Relaxed structures: BiSbSe2Te

In a sheet of BiSbSe2Te, every Bi atom was replaced by Sc, Ga, As or In. Each began in the structure of BiSbSe2Te, and the atoms and the in-plane lattice relaxed within its symmetry.

A sheet of BiSbSe2Te, relaxed in LDA (GPAW):
5
Lattice="4.0958 0 0 -2.0479 3.5471 0 0 0 20.1986" pbc="T T F"
Se 0 2.365 6.531
Bi 2.048 1.182 8.08
Te 0 0 10.209
Sb 0 2.365 12.212
Se 2.048 1.182 13.669

A sheet of ScSbSe2Te, relaxed in PBEsol (VASP):
5
Lattice="4.019 0 0 -2.0095 3.4805 0 0 0 19.8482" pbc="T T F"
Se 0 2.32 6.703
Sc 2.009 1.16 7.91
Te 0 0 9.837
Sb 0 2.32 11.931
Se 2.009 1.16 13.429

A sheet of ScSbSe2Te, relaxed in LDA (GPAW):
5
Lattice="3.9762 0 0 -1.9881 3.4435 0 0 0 19.8482" pbc="T T F"
Se 0 2.296 6.74
Sc 1.988 1.148 7.931
Te 0 0 9.83
Sb 0 2.296 11.91
Se 1.988 1.148 13.399

A sheet of GaSbSe2Te, unstable to distortion according to a learned potential, relaxed in LDA (GPAW):
5
Lattice="3.898 0 0 -1.949 3.3758 0 0 0 19.6983" pbc="T T F"
Se 0 2.251 6.694
Ga 1.949 1.125 7.871
Te 0 0 9.718
Sb 0 2.251 11.794
Se 1.949 1.125 13.354

A sheet of AsSbSe2Te, unstable to distortion according to a learned potential, relaxed in LDA (GPAW):
5
Lattice="3.9145 0 0 -1.9573 3.3901 0 0 0 19.6504" pbc="T T F"
Se 0 2.26 6.526
As 1.957 1.13 7.871
Te 0 0 9.713
Sb 0 2.26 11.811
Se 1.957 1.13 13.388

A sheet of InSbSe2Te, relaxed in LDA (GPAW):
5
Lattice="4.0335 0 0 -2.0167 3.4931 0 0 0 19.9142" pbc="T T F"
Se 0 2.329 6.687
In 2.017 1.164 7.962
Te 0 0 9.938
Sb 0 2.329 11.955
Se 2.017 1.164 13.434

A sheet of InSbSe2Te, held on the lattice of BiSbSe2Te, relaxed in LDA (GPAW):
5
Lattice="4.0959 0 0 -2.0479 3.5471 0 0 0 20.1986" pbc="T T F"
Se 0 2.365 6.889
In 2.048 1.182 8.133
Te 0 0 10.09
Sb 0 2.365 12.075
Se 2.048 1.182 13.515
